Trigonal AuPd2InSn4 from first principles

AuPd2InSn4 was built from AuCu2InSn4 (P-3m1; itself made from AuSn by substitution) by replacing Cu by Pd.

The geometry is from r2SCAN (500 eV cutoff) under symmetry constraints. Values from the hybrid HSE06, PBEsol and the machine-learned potential MACE-MPA-0 follow a separate relaxation.

Computing times, on virtual CPUs of a shared AMD EPYC server
Method | k-points | One run
r2SCAN | 11×11×4 | 74 s on 1 CPU
PBEsol | 11×11×4 | 43 s on 1 CPU
r2SCAN (second run) | 11×11×4 | 42 s on 1 CPU
HSE06 | 9×9×3 | 33 s on 8 CPUs
MACE-MPA-0 | n/a | under 1 s on 1 CPU
One run is the wall time to compute the 8-atom cell from scratch, at fixed geometry with those k-points, plus any analysis of its bands, orbitals and charges, which differs between methods.

HSE06 tends to make a metal's bands too wide and its moments too large, so a GGA is often nearer to measurement. The density of states is a broadened average over interpolated bands, and can be 20% or more from the value at the Fermi level itself.

Formation energy (eV/atom): r2SCAN gives −0.277, HSE06 gives −0.344, PBEsol gives −0.332, MACE-MPA-0 gives −0.298
Volume per atom (Å³): r2SCAN gives 22.70, HSE06 gives 22.61, PBEsol gives 22.28, MACE-MPA-0 gives 23.39
Bulk modulus (GPa): PBEsol gives 84, MACE-MPA-0 gives 68
Density of states at E_F (states/eV per atom): r2SCAN gives 0.38, HSE06 gives 0.35, PBEsol gives 0.39
Highest phonon at Γ (cm⁻¹): PBEsol gives 192, MACE-MPA-0 gives 177

It has no band gap in r2SCAN. It has none in HSE06 either.

At 0 K, PBEsol finds no imaginary vibration at the zone centre.

The crystal is trigonal (P-3m1). Its primitive cell in POSCAR format:
AuPd2InSn4
1.0
4.3574 0 0
-2.1787 3.7736 0
0 0 11.0447
Pd In Sn Au
2 1 4 1
Direct
0 0 0.7501
0 0 0.2499
0 0 0.5
0.6667 0.3333 0.1332
0.3333 0.6667 0.8668
0.6667 0.3333 0.6572
0.3333 0.6667 0.3428
0 0 0